Relaxed structures: RbAuS2O8

In RbAuS2O8, every Rb atom was replaced by K or Cs. Each began in the structure of RbAuS2O8, and the atoms and the lattice relaxed within its symmetry.

RbAuS2O8 (P-1), relaxed in HSE06 (VASP):
{"group": "P-1", "cell": {"a": 4.259, "b": 5.162, "c": 8.928, "alpha": 79.02, "beta": 89.12, "gamma": 76.02}, "sites": [["Au", "1g", 0, 0.5, 0.5], ["O", "2i", 0.2268, 0.718, 0.6002], ["O", "2i", 0.2511, 0.596, 0.3178], ["O", "2i", 0.3319, 0.4365, 0.8562], ["O", "2i", 0.4477, 0.1698, 0.2258], ["Rb", "1a", 0, 0, 0], ["S", "2i", 0.4624, 0.6013, 0.7369]]}

RbAuS2O8 (P-1), relaxed in PBEsol (Quantum ESPRESSO):
{"group": "P-1", "cell": {"a": 4.226, "b": 5.121, "c": 8.871, "alpha": 79.34, "beta": 89.13, "gamma": 75.73}, "sites": [["Au", "1g", 0, 0.5, 0.5], ["O", "2i", 0.2217, 0.7297, 0.6006], ["O", "2i", 0.2492, 0.6062, 0.3146], ["O", "2i", 0.3245, 0.4368, 0.8615], ["O", "2i", 0.4425, 0.1649, 0.2209], ["Rb", "1a", 0, 0, 0], ["S", "2i", 0.4613, 0.6029, 0.7401]]}

RbAuS2O8 (P-1), relaxed in r2SCAN (VASP):
{"group": "P-1", "cell": {"a": 4.221, "b": 5.01, "c": 8.877, "alpha": 77.81, "beta": 89.04, "gamma": 74.15}, "sites": [["Au", "1g", 0, 0.5, 0.5], ["O", "2i", 0.2169, 0.7392, 0.5945], ["O", "2i", 0.2478, 0.6007, 0.3118], ["O", "2i", 0.3221, 0.4518, 0.8607], ["O", "2i", 0.4573, 0.1433, 0.2317], ["Rb", "1a", 0, 0, 0], ["S", "2i", 0.4555, 0.6164, 0.7364]]}

KAuS2O8 (P-1), relaxed in r2SCAN (VASP) (doubtful: two programs disagree under PBEsol):
{"group": "P-1", "cell": {"a": 4.238, "b": 4.937, "c": 8.739, "alpha": 74.88, "beta": 86.21, "gamma": 71.79}, "sites": [["Au", "1g", 0, 0.5, 0.5], ["K", "1a", 0, 0, 0], ["O", "2i", 0.2115, 0.7359, 0.5906], ["O", "2i", 0.2471, 0.6063, 0.3013], ["O", "2i", 0.3, 0.4505, 0.8713], ["O", "2i", 0.4993, 0.8736, 0.7618], ["S", "2i", 0.4355, 0.618, 0.7389]]}

CsAuS2O8 (P-1), relaxed in PBEsol (Quantum ESPRESSO) (doubtful: two programs disagree under PBEsol):
{"group": "P-1", "cell": {"a": 4.267, "b": 5.311, "c": 9.092, "alpha": 80.31, "beta": 89.84, "gamma": 76.22}, "sites": [["Au", "1g", 0, 0.5, 0.5], ["Cs", "1a", 0, 0, 0], ["O", "2i", 0.2244, 0.7189, 0.6014], ["O", "2i", 0.2495, 0.603, 0.3223], ["O", "2i", 0.3385, 0.4356, 0.8524], ["O", "2i", 0.4304, 0.1809, 0.2262], ["S", "2i", 0.4689, 0.5966, 0.7345]]}

CsAuS2O8 (P-1), relaxed in r2SCAN (VASP) (doubtful: two programs disagree under PBEsol):
{"group": "P-1", "cell": {"a": 4.263, "b": 5.143, "c": 9.158, "alpha": 78.33, "beta": 89.87, "gamma": 74.92}, "sites": [["Au", "1g", 0, 0.5, 0.5], ["Cs", "1a", 0, 0, 0], ["O", "2i", 0.2176, 0.7368, 0.5904], ["O", "2i", 0.2518, 0.5899, 0.3204], ["O", "2i", 0.3313, 0.463, 0.8479], ["O", "2i", 0.4491, 0.144, 0.2443], ["S", "2i", 0.4596, 0.6215, 0.7263]]}

CsAuS2O8 (P-1), held on the lattice of RbAuS2O8, relaxed in HSE06 (VASP):
{"group": "P-1", "cell": {"a": 4.258, "b": 5.16, "c": 8.926, "alpha": 79.12, "beta": 89.17, "gamma": 76.07}, "sites": [["Au", "1g", 0, 0.5, 0.5], ["Cs", "1a", 0, 0, 0], ["O", "2i", 0.2242, 0.729, 0.5924], ["O", "2i", 0.2564, 0.5835, 0.3187], ["O", "2i", 0.3234, 0.4673, 0.8525], ["O", "2i", 0.4491, 0.1459, 0.2398], ["S", "2i", 0.458, 0.6215, 0.7299]]}

CsAuS2O8 (P-1), held on the lattice of RbAuS2O8, relaxed in PBEsol (Quantum ESPRESSO):
{"group": "P-1", "cell": {"a": 4.226, "b": 5.122, "c": 8.874, "alpha": 79.45, "beta": 89.18, "gamma": 75.79}, "sites": [["Au", "1g", 0, 0.5, 0.5], ["Cs", "1a", 0, 0, 0], ["O", "2i", 0.219, 0.7385, 0.5943], ["O", "2i", 0.2546, 0.5974, 0.3162], ["O", "2i", 0.3181, 0.4611, 0.8581], ["O", "2i", 0.441, 0.1473, 0.233], ["S", "2i", 0.4582, 0.6183, 0.734]]}

CsAuS2O8 (P-1), held on the lattice of RbAuS2O8, relaxed in r2SCAN (VASP):
{"group": "P-1", "cell": {"a": 4.221, "b": 5.01, "c": 8.878, "alpha": 77.82, "beta": 89.03, "gamma": 74.16}, "sites": [["Au", "1g", 0, 0.5, 0.5], ["Cs", "1a", 0, 0, 0], ["O", "2i", 0.2142, 0.7479, 0.5876], ["O", "2i", 0.2531, 0.5916, 0.3142], ["O", "2i", 0.3157, 0.4745, 0.8557], ["O", "2i", 0.4571, 0.1261, 0.2445], ["S", "2i", 0.452, 0.6316, 0.7293]]}
